Trigonal AuAsTe2 from first principles

This crystal was built from AuBiSe2 (P3m1; itself made from ZnTe by substitution) by replacing Se by Te, then replacing Bi by As.

How was it computed?
The geometry is from PBEsol (VASP, 450 eV cutoff) under symmetry constraints. Single-point runs followed with LDA (GPAW). Values from the machine-learned potential SevenNet-0 follow a separate relaxation.

Computing times, on virtual CPUs of a shared server
Method | k-points | One run
PBEsol (VASP) | 9×9×5 | not given
LDA (GPAW) | 9×9×5 | 62 s on 2 CPUs
SevenNet-0 | n/a | under 1 s on 1 CPU
One run is the wall time to compute the 4-atom cell from scratch, at fixed geometry with those k-points, plus any analysis of its bands, orbitals and charges, which differs between methods.

The cell's proportions changed by 24% as it relaxed. Spin-orbit coupling is left out of the properties listed below, though the crystal holds Te.

Where are the atoms?
The crystal is trigonal (P3m1). Its primitive cell in extended XYZ format, in Å:
4
Lattice="4.678 0 0 -2.339 4.0513 0 0 0 6.4453" pbc="T T T"
Te 0 2.701 2.571
Te 2.339 1.35 5.729
Au 0 2.701 6.323
As 2.339 1.35 3.101

What is known of its stability?
At 0 K, SevenNet-0 finds almost no stiffness against one strain. In PBEsol it is unstable against its elements.

What does the calculation predict?
Band gap (eV): LDA gives 0.15
Formation energy (eV/atom): PBEsol gives 0.126, SevenNet-0 gives −0.028
Volume per atom (Å³): PBEsol gives 30.54, SevenNet-0 gives 31.53